Relaxed structures: TaNbC2

In TaNbC2, one C atom in 14 was replaced by B or N. All runs used one cell of 28 atoms, in which the atoms and the lattice relaxed.

B substituting for C in TaNbC2 (R-3m), 1 in 14, relaxed in PBEsol (VASP):
{"group": "R3", "cell": {"a": 8.334, "c": 15.435}, "sites": [["B", "3a", 0, 0, 0.607], ["C", "3a", 0, 0, 0.1061], ["C", "9b", 0.047, 0.2371, 0.2749], ["C", "9b", 0.0487, 0.2387, 0.7727], ["C", "9b", 0.1429, 0.7137, 0.6083], ["C", "9b", 0.1436, 0.7154, 0.1062], ["Nb", "3a", 0, 0, 0.8568], ["Nb", "9b", 0.0489, 0.241, 0.5234], ["Nb", "9b", 0.1427, 0.7142, 0.8571], ["Ta", "3a", 0, 0, 0.3577], ["Ta", "9b", 0.0474, 0.2379, 0.0237], ["Ta", "9b", 0.1419, 0.7152, 0.3579]]}

N substituting for C in TaNbC2 (R-3m), 1 in 14, relaxed in PBEsol (VASP):
{"group": "R3", "cell": {"a": 8.311, "c": 15.4}, "sites": [["C", "3a", 0, 0, 0.894], ["C", "9b", 0.0476, 0.81, 0.5604], ["C", "9b", 0.0488, 0.8093, 0.0587], ["C", "9b", 0.1426, 0.427, 0.3917], ["C", "9b", 0.1431, 0.4292, 0.8941], ["N", "3a", 0, 0, 0.3905], ["Nb", "3a", 0, 0, 0.1425], ["Nb", "9b", 0.0469, 0.8092, 0.8097], ["Nb", "9b", 0.1384, 0.425, 0.1457], ["Ta", "3a", 0, 0, 0.643], ["Ta", "9b", 0.046, 0.8049, 0.307], ["Ta", "9b", 0.1426, 0.4286, 0.6427]]}
